Relaxed structures: Ge6SSe3Te2

In Ge6SSe3Te2, every Ge atom was replaced by Cd or Sn. Each began in the structure of Ge6SSe3Te2, and the atoms and the lattice relaxed within its symmetry.

Ge6SSe3Te2 (C2/m), unstable to distortion according to a learned potential, relaxed in r2SCAN+rVV10 (VASP):
{"group": "C2/m", "cell": {"a": 17.55, "b": 4.025, "c": 8.043, "beta": 103.57}, "sites": [["Ge", "4i", 0.0026, 0.5, 0.2616], ["Ge", "4i", 0.1611, 0, 0.0978], ["Ge", "4i", 0.163, 0, 0.5745], ["S", "2c", 0, 0, 0.5], ["Se", "2a", 0, 0, 0], ["Se", "4i", 0.17, 0.5, 0.3345], ["Te", "4i", 0.1653, 0.5, 0.8327]]}

Ge6SSe3Te2 (C2/m), unstable to distortion according to a learned potential, relaxed in LDA (CP2K):
{"group": "C2/m", "cell": {"a": 17.3, "b": 3.972, "c": 7.931, "beta": 103.41}, "sites": [["Ge", "4i", 0.0036, 0.5, 0.261], ["Ge", "4i", 0.1609, 0, 0.0953], ["Ge", "4i", 0.1617, 0, 0.5703], ["S", "2c", 0, 0, 0.5], ["Se", "2a", 0, 0, 0], ["Se", "4i", 0.1695, 0.5, 0.3355], ["Te", "4i", 0.1654, 0.5, 0.8328]]}

Cd6SSe3Te2 (C2/m), unstable to distortion according to a learned potential, relaxed in PBEsol (GPAW):
{"group": "C2/m", "cell": {"a": 17.71, "b": 3.999, "c": 8.142, "beta": 103.11}, "sites": [["Cd", "4i", 0.0033, 0.5, 0.2621], ["Cd", "4i", 0.1566, 0, 0.5653], ["Cd", "4i", 0.1602, 0, 0.0953], ["S", "2c", 0, 0, 0.5], ["Se", "2a", 0, 0, 0], ["Se", "4i", 0.163, 0.5, 0.3375], ["Te", "4i", 0.1677, 0.5, 0.8297]]}

Cd6SSe3Te2 (C2/m), unstable to distortion according to a learned potential, relaxed in LDA (CP2K):
{"group": "C2/m", "cell": {"a": 17.622, "b": 3.991, "c": 8.115, "beta": 103.14}, "sites": [["Cd", "4i", 0.0037, 0.5, 0.2621], ["Cd", "4i", 0.1577, 0, 0.5653], ["Cd", "4i", 0.1604, 0, 0.0951], ["S", "2c", 0, 0, 0.5], ["Se", "2a", 0, 0, 0], ["Se", "4i", 0.1636, 0.5, 0.3372], ["Te", "4i", 0.1673, 0.5, 0.8294]]}

Sn6SSe3Te2 (C2/m), unstable to distortion according to a learned potential, relaxed in PBEsol (GPAW):
{"group": "C2/m", "cell": {"a": 18.573, "b": 4.265, "c": 8.506, "beta": 103.53}, "sites": [["S", "2c", 0, 0, 0.5], ["Se", "2a", 0, 0, 0], ["Se", "4i", 0.1715, 0.5, 0.336], ["Sn", "4i", 0.0039, 0.5, 0.2617], ["Sn", "4i", 0.1615, 0, 0.0951], ["Sn", "4i", 0.1623, 0, 0.5704], ["Te", "4i", 0.1656, 0.5, 0.8338]]}

Sn6SSe3Te2 (C2/m), unstable to distortion according to a learned potential, relaxed in r2SCAN+rVV10 (VASP):
{"group": "C2/m", "cell": {"a": 18.721, "b": 4.292, "c": 8.582, "beta": 103.58}, "sites": [["S", "2c", 0, 0, 0.5], ["Se", "2a", 0, 0, 0], ["Se", "4i", 0.1714, 0.5, 0.3356], ["Sn", "4i", 0.0033, 0.5, 0.262], ["Sn", "4i", 0.1613, 0, 0.0948], ["Sn", "4i", 0.1631, 0, 0.5704], ["Te", "4i", 0.1652, 0.5, 0.8332]]}

Sn6SSe3Te2 (C2/m), unstable to distortion according to a learned potential, relaxed in LDA (CP2K):
{"group": "C2/m", "cell": {"a": 18.464, "b": 4.239, "c": 8.459, "beta": 103.5}, "sites": [["S", "2c", 0, 0, 0.5], ["Se", "2a", 0, 0, 0], ["Se", "4i", 0.1711, 0.5, 0.3359], ["Sn", "4i", 0.0038, 0.5, 0.2613], ["Sn", "4i", 0.1614, 0, 0.0949], ["Sn", "4i", 0.1625, 0, 0.5702], ["Te", "4i", 0.1654, 0.5, 0.8335]]}

Sn6SSe3Te2 (C2/m), held on the lattice of Ge6SSe3Te2, relaxed in r2SCAN (VASP):
{"group": "C2/m", "cell": {"a": 17.662, "b": 4.033, "c": 8.11, "beta": 103.94}, "sites": [["S", "2c", 0, 0, 0.5], ["Se", "2a", 0, 0, 0], ["Se", "4i", 0.1752, 0.5, 0.3364], ["Sn", "4i", 0.0067, 0.5, 0.262], ["Sn", "4i", 0.1602, 0, 0.567], ["Sn", "4i", 0.1629, 0, 0.0946], ["Te", "4i", 0.1642, 0.5, 0.832]]}

Sn6SSe3Te2 (C2/m), held on the lattice of Ge6SSe3Te2, relaxed in PBEsol (GPAW):
{"group": "C2/m", "cell": {"a": 17.388, "b": 3.992, "c": 7.972, "beta": 103.46}, "sites": [["S", "2c", 0, 0, 0.5], ["Se", "2a", 0, 0, 0], ["Se", "4i", 0.1769, 0.5, 0.337], ["Sn", "4i", 0.0086, 0.5, 0.2626], ["Sn", "4i", 0.1587, 0, 0.565], ["Sn", "4i", 0.1632, 0, 0.0948], ["Te", "4i", 0.1634, 0.5, 0.8312]]}

Sn6SSe3Te2 (C2/m), held on the lattice of Ge6SSe3Te2, relaxed in LDA (CP2K):
{"group": "C2/m", "cell": {"a": 17.303, "b": 3.973, "c": 7.931, "beta": 103.46}, "sites": [["S", "2c", 0, 0, 0.5], ["Se", "2a", 0, 0, 0], ["Se", "4i", 0.1752, 0.5, 0.3371], ["Sn", "4i", 0.0073, 0.5, 0.2618], ["Sn", "4i", 0.1599, 0, 0.567], ["Sn", "4i", 0.1629, 0, 0.095], ["Te", "4i", 0.164, 0.5, 0.8322]]}
